Relaxed structures: GeSi11

In GeSi11, one Ge atom in 4 was replaced by As, In or Sb. All runs used one cell of 48 atoms, in which the atoms and the lattice relaxed.

GeSi11 (P3m1), relaxed in PBEsol (GPAW):
{"group": "P3m1", "cell": {"a": 3.846, "c": 19.051}, "sites": [["Ge", "1b", "1/3", "2/3", 0.6878], ["Si", "1b", "1/3", "2/3", 0.0217], ["Si", "1b", "1/3", "2/3", 0.1461], ["Si", "1b", "1/3", "2/3", 0.3535], ["Si", "1b", "1/3", "2/3", 0.4779], ["Si", "1b", "1/3", "2/3", 0.8146], ["Si", "1c", "2/3", "1/3", 0.1877], ["Si", "1c", "2/3", "1/3", 0.312], ["Si", "1c", "2/3", "1/3", 0.5194], ["Si", "1c", "2/3", "1/3", 0.6434], ["Si", "1c", "2/3", "1/3", 0.8557], ["Si", "1c", "2/3", "1/3", 0.9802]]}

As substituting for Ge in GeSi11 (P3m1), 1 in 4, spin-polarized, relaxed in PBEsol (GPAW):
{"group": "P3m1", "cell": {"a": 7.7, "c": 18.981}, "sites": [["As", "1a", 0, 0, 0.6868], ["Ge", "3d", 0.5019, 0.0038, 0.689], ["Si", "1a", 0, 0, 0.0218], ["Si", "1a", 0, 0, 0.1465], ["Si", "1a", 0, 0, 0.3532], ["Si", "1a", 0, 0, 0.478], ["Si", "1a", 0, 0, 0.8157], ["Si", "1c", "2/3", "1/3", 0.187], ["Si", "1c", "2/3", "1/3", 0.3119], ["Si", "1c", "2/3", "1/3", 0.5184], ["Si", "1c", "2/3", "1/3", 0.6422], ["Si", "1c", "2/3", "1/3", 0.8568], ["Si", "1c", "2/3", "1/3", 0.9813], ["Si", "3d", 0.0001, 0.5001, 0.1461], ["Si", "3d", 0.0003, 0.5002, 0.0213], ["Si", "3d", 0.1662, 0.3324, 0.9803], ["Si", "3d", 0.1666, 0.3331, 0.5187], ["Si", "3d", 0.1667, 0.3333, 0.1874], ["Si", "3d", 0.1667, 0.3334, 0.3122], ["Si", "3d", 0.1671, 0.3343, 0.8553], ["Si", "3d", 0.1701, 0.3402, 0.6429], ["Si", "3d", 0.5001, 0.0002, 0.3532], ["Si", "3d", 0.5001, 0.0002, 0.478], ["Si", "3d", 0.5007, 0.0013, 0.8157]]}

In substituting for Ge in GeSi11 (P3m1), 1 in 4, spin-polarized, relaxed in PBEsol (GPAW):
{"group": "P3m1", "cell": {"a": 7.698, "c": 19.174}, "sites": [["Ge", "3d", 0.0011, 0.5005, 0.6881], ["In", "1a", 0, 0, 0.6924], ["Si", "1a", 0, 0, 0.0216], ["Si", "1a", 0, 0, 0.1455], ["Si", "1a", 0, 0, 0.3538], ["Si", "1a", 0, 0, 0.4778], ["Si", "1a", 0, 0, 0.8229], ["Si", "1c", "2/3", "1/3", 0.1877], ["Si", "1c", "2/3", "1/3", 0.3108], ["Si", "1c", "2/3", "1/3", 0.5188], ["Si", "1c", "2/3", "1/3", 0.6428], ["Si", "1c", "2/3", "1/3", 0.8558], ["Si", "1c", "2/3", "1/3", 0.9803], ["Si", "3d", 0.001, 0.5005, 0.815], ["Si", "3d", 0.1662, 0.3325, 0.3113], ["Si", "3d", 0.1663, 0.3326, 0.1877], ["Si", "3d", 0.1679, 0.3357, 0.8586], ["Si", "3d", 0.168, 0.3361, 0.982], ["Si", "3d", 0.1685, 0.337, 0.5172], ["Si", "3d", 0.1723, 0.3446, 0.6392], ["Si", "3d", 0.5001, 0.0003, 0.1468], ["Si", "3d", 0.5003, 0.0006, 0.3521], ["Si", "3d", 0.5005, 0.001, 0.0233], ["Si", "3d", 0.5007, 0.0014, 0.4754]]}

Sb substituting for Ge in GeSi11 (P3m1), 1 in 4, relaxed in PBEsol (GPAW):
{"group": "P3m1", "cell": {"a": 7.723, "c": 19.041}, "sites": [["Ge", "3d", 0.502, 0.004, 0.6892], ["Sb", "1a", 0, 0, 0.688], ["Si", "1a", 0, 0, 0.0214], ["Si", "1a", 0, 0, 0.146], ["Si", "1a", 0, 0, 0.3532], ["Si", "1a", 0, 0, 0.4781], ["Si", "1a", 0, 0, 0.8239], ["Si", "1c", "2/3", "1/3", 0.1869], ["Si", "1c", "2/3", "1/3", 0.3111], ["Si", "1c", "2/3", "1/3", 0.5177], ["Si", "1c", "2/3", "1/3", 0.6417], ["Si", "1c", "2/3", "1/3", 0.8571], ["Si", "1c", "2/3", "1/3", 0.9818], ["Si", "3d", 0.0001, 0.5, 0.1468], ["Si", "3d", 0.1663, 0.3326, 0.3118], ["Si", "3d", 0.1663, 0.3326, 0.1873], ["Si", "3d", 0.1674, 0.3348, 0.982], ["Si", "3d", 0.1678, 0.3356, 0.5165], ["Si", "3d", 0.1692, 0.3383, 0.8577], ["Si", "3d", 0.1774, 0.3548, 0.6399], ["Si", "3d", 0.5002, 0.0003, 0.0224], ["Si", "3d", 0.5002, 0.0004, 0.3518], ["Si", "3d", 0.5004, 0.0008, 0.8162], ["Si", "3d", 0.5006, 0.0011, 0.4762]]}
